Monoclinic Cd3Zn2STe4 from first principles

The starting structure is that of CdTe (F-43m), with 2/5 of the Cd replaced by Zn and 1/5 of the Te replaced by S in one ordered arrangement.

HSE06: hybrid DFT (our DFT code), gave the structure
r2SCAN: meta-GGA DFT (our DFT code), relaxed for itself
PET-OMat-S: machine-learned potential, relaxed for itself

Computing times, on virtual CPUs of a shared AMD EPYC server
Method | k-points | One run
HSE06 (our DFT code) | 6×6×6 | 91 s on 12 CPUs
r2SCAN (our DFT code) | 6×6×6 | 2.5 min on 2 CPUs
TASK (GPAW) | 6×6×6 | not given
GLLB-SC (GPAW) | 6×6×6 | not given
PET-OMat-S | n/a | under 1 s on 1 CPU
One run is the wall time to compute the 10-atom cell from scratch, at fixed geometry with those k-points, plus any analysis of its bands, orbitals and charges, which differs between methods.

Spin-orbit coupling is left out of the properties listed below, though the crystal holds Te. The formation energy's elemental references include the S8 molecule.

Property | HSE06 | r2SCAN | PET-OMat-S
Band gap (eV) | 1.58 | 1.20 | n/a
Formation energy (eV/atom) | −0.632 | −0.606 | −0.495
Volume per atom (Å³) | 30.54 | 30.29 | 31.28
Bulk modulus (GPa) | n/a | n/a | 40

In HSE06 the gap is direct. Local-orbital LDA in the program CP2K disagrees on the band gap, giving 0.52 eV. PBEsol in our DFT code disagrees on the band gap, giving 0.69 eV. The hybrid DD-RSH-CAM in our DFT code has no result, as it needs a permittivity, and no sound one was reached.

At 0 K, PET-OMat-S finds no imaginary vibration in a supercell of 80 atoms.

Monoclinic, Cm (No. 8), with a = 14.656 Å, b = 4.421 Å, c = 10.821 Å, β = 119.4°
S 2a (0.8011, 0, 0.4403)
Zn 2a (0.9985, 0, 0.9979), 2a (0.7991, 0, 0.2212)
Cd 2a (0.6111, 0, 0.3907), 2a (0.2038, 0, 0.8170), 2a (0.3883, 0, 0.5751)
Te 2a (0.4071, 0, 0.8502), 2a (0.9889, 0, 0.2369), 2a (0.6004, 0, 0.6447), 2a (0.2017, 0, 0.0761)